CaZrGeO5 (C2/c)

This crystal was built from CaHfGeO5 (C2/c) by replacing Hf by Zr.

Structure relaxed by HSE06 in our DFT code. Also run on that structure: LAK (VASP). Relaxed separately: r2SCAN (our DFT code) and the machine-learned potential SevenNet-0.

Computing times, on virtual CPUs of a shared AMD EPYC server
Method | k-points | One run
HSE06 (our DFT code) | 4×4×3 | 63 s on 2 CPUs
r2SCAN (our DFT code) | 5×5×4 | 88 s on 1 CPU
LAK (VASP) | 5×5×4 | not given
HLE17 (VASP) | 5×5×4 | not given
r2SCAN0 (VASP) | 3×3×2 | not given
HSE06+BSE (VASP) | 4×4×3 | not given
SevenNet-0 | n/a | under 1 s on 1 CPU
One run is the wall time to compute the 16-atom cell from scratch, at fixed geometry with those k-points, plus any analysis of its bands, orbitals and charges, which differs between methods. Semilocal runs correct the energies, forces and stresses of HSE06 (our DFT code) for a coarse k-mesh, and a single run's time leaves them out. The time of a method with +BSE in its name includes its semilocal bands and screening, but not the run whose gap it borrows.

Property | HSE06 | r2SCAN | SevenNet-0 | LAK
Band gap (eV) | 5.67 | 4.53 | n/a | 4.70
Formation energy (eV/atom) | −2.842 | −2.977 | −2.745 | n/a
Volume per atom (Å³) | 13.46 | 13.40 | 13.91 | n/a
Harmonic-mean electron mass (m_e) | n/a | 0.534 | n/a | n/a

In HSE06 the gap is direct. HLE17 in the program VASP disagrees on the harmonic-mean electron mass, giving 0.720 m_e. Excitons were added by the Bethe-Salpeter equation (HSE06+BSE, in VASP), on PBEsol bands moved rigidly to the gap of HSE06. The equation's k-mesh and limited bands can put its refractive index 5% off, or 10% near the absorption edge. HSE06's gap is often 1 to 3 eV too narrow in a wide-gap crystal, and about 1 eV in a thin film, which puts the excitons too low by as much, and an index up to 15% too high. In HSE06+BSE, the mean refractive index at 589 nm is 2.00.

At 0 K, HSE06 finds a vibration that is very soft or unstable.

Monoclinic, C2/c (No. 15), with a = 6.882 Å, b = 9.130 Å, c = 7.478 Å, β = 113.5°
O 4e (0, 0.083, 3/4), 8f (0.109, 0.212, 0.121), 8f (0.320, 0.056, 0.586)
Ca 4e (0, 0.671, 1/4)
Ge 4e (0, 0.322, 1/4)
Zr 4a (0, 0, 0)

Ca has 7 O at 2.24 to 2.78 Å; Zr has 6 O at 2.02 to 2.14 Å; Ge has 4 O at 1.75 to 1.76 Å.